Hf4Zr2C3O2 (C2)

Hf4Zr2C3O2 was built from Zr6C3O2 (C2/m) by replacing 66.7% of the Zr by Hf in an ordered pattern.

Structure relaxed by r2SCAN in our DFT code. Relaxed separately: the hybrid HSE06 (our DFT code), PBEsol (our DFT code) and the machine-learned potential MACE-MPA-0.

Computing times, on virtual CPUs of a shared Intel Xeon server
Method | k-points | One run
r2SCAN (our DFT code) | 7×7×6 | 3.5 min on 4 CPUs
PBEsol (our DFT code) | 7×7×6 | 4.7 min on 2 CPUs
r2SCAN+rVV10 (our DFT code) | 7×7×6 | 10 min on 2 CPUs
SCAN+rVV10 (VASP) | 7×7×6 | not given
HSE06 (our DFT code) | 7×7×6 | 4 min on 12 CPUs
HSE12s (our DFT code) | 7×7×6 | 4.7 min on 12 CPUs
MACE-MPA-0 | n/a | 1.1 s on 1 CPU
One run is the wall time to compute the 11-atom cell from scratch, at fixed geometry with those k-points, plus any analysis of its bands, orbitals and charges, which differs between methods.

The formation energy's elemental references include diamond-cubic C. HSE06 tends to make a metal's bands too wide and its moments too large, so a GGA is often nearer to measurement. The density of states is a broadened average over interpolated bands, and can be 20% or more from the value at the Fermi level itself.

Property | r2SCAN | HSE06 | PBEsol | MACE-MPA-0
Formation energy (eV/atom) | −1.687 | −1.605 | −1.607 | −1.567
Volume per atom (Å³) | 13.38 | 13.32 | 13.10 | 13.42
Bulk modulus (GPa) | 202 | n/a | 206 | 199
Density of states within 0.4 eV of E_F (states/eV per atom) | 0.27 | 0.23 | 0.28 | n/a
Shear modulus (GPa) | 123 | n/a | 124 | 103
Debye temperature from elasticity (K) | 468 | n/a | 468 | 430

It has no band gap in r2SCAN, and the states at the Fermi level are mainly Hf d and Zr d. It has none in HSE06 or HSE12s either.

At 0 K, MACE-MPA-0 finds no imaginary vibration at the zone centre.

{"space_group": "C2 (No. 5)", "abc_angstrom": [5.67, 9.796, 5.634], "angles": [90, 109.83, 90], "sites": [["C", "2a", 0, 0.9969, 0], ["C", "2a", 0, 0.335, 0], ["C", "2a", 0, 0.6671, 0], ["O", "2b", 0, 0.1637, 0.5], ["O", "2b", 0, 0.84, 0.5], ["Hf", "4c", 0.25, 0.4995, 0.2314], ["Zr", "4c", 0.2448, 0.1692, 0.2413], ["Hf", "4c", 0.2448, 0.83, 0.2379]]}